Computed properties of HgSn3S2Te2 (Cm)

HgSn3S2Te2 was derived from CdZn3S2Te2 (R3m; itself made from ZnTe by substitution) by replacing Cd by Hg, then replacing Zn by Mn, then replacing Mn by Sn.

How was it computed?
The geometry is from PBEsol (our DFT code, 420 eV cutoff) under symmetry constraints. Values from the hybrid HSE06 (our DFT code) follow a separate relaxation.

Computing times, on virtual CPUs of a shared AMD EPYC server
Method | k-points | One run
PBEsol (our DFT code) | 7×4×7 | 2.7 min on 2 CPUs
TASK (VASP) | 7×4×7 | not given
HSE06 (our DFT code) | 7×4×7 | 2.4 min on 16 CPUs
HISS (our DFT code) | 7×4×7 | 2.3 min on 16 CPUs
One run is the wall time to compute the 16-atom cell from scratch, at fixed geometry with those k-points, plus any analysis of its bands, orbitals and charges, which differs between methods.

An atom moved by 1.0 Å as the cell relaxed, so its bonds may not be those that it was built with. The cell's proportions changed by 29% as it relaxed. To within 0.02 Å, the relaxed crystal has the higher symmetry R3m. A machine-learned potential finds that this structure, once disturbed, distorts and gains at least 29 meV per atom. In a test of crystals so near a higher symmetry, about one in twenty had stopped over 1 meV per atom short of its minimum. The formation energy's elemental references include the S8 molecule. HSE06 tends to make a metal's bands too wide and its moments too large, so a GGA is often nearer to measurement. The density of states is a broadened average over interpolated bands, and can be 20% or more from the value at the Fermi level itself.

Where are the atoms?
data_HgSn3S2Te2
_symmetry_space_group_name_H-M 'Cm'
_symmetry_Int_Tables_number 8
_cell_length_a 8.16
_cell_length_b 4.703
_cell_length_c 12.904
_cell_angle_alpha 90
_cell_angle_beta 102.2
_cell_angle_gamma 90
loop_
_atom_site_label
_atom_site_fract_x
_atom_site_fract_y
_atom_site_fract_z
S1 0.4312 0 0.5739
S2 0.0217 0 0.3467
Sn1 0.7575 0 0.5536
Sn2 0.3614 0 0.3667
Sn3 0.6368 0 0.192
Hg1 0.1898 0 0.8507
Te1 0.8357 0 0.7877
Te2 0.2659 0 0.0787

What does the calculation predict?
Formation energy (eV/atom): PBEsol gives −0.213, HSE06 gives −0.197
Volume per atom (Å³): PBEsol gives 30.25, HSE06 gives 31.47
Density of states within 0.4 eV of E_F (states/eV per atom): PBEsol gives 0.15, HSE06 gives 0.08

It has no band gap in PBEsol. It has none in HSE06 either.

What is known of its stability?
At 0 K, PBEsol finds it unstable, with imaginary vibration at the zone centre (down to 95i cm⁻¹).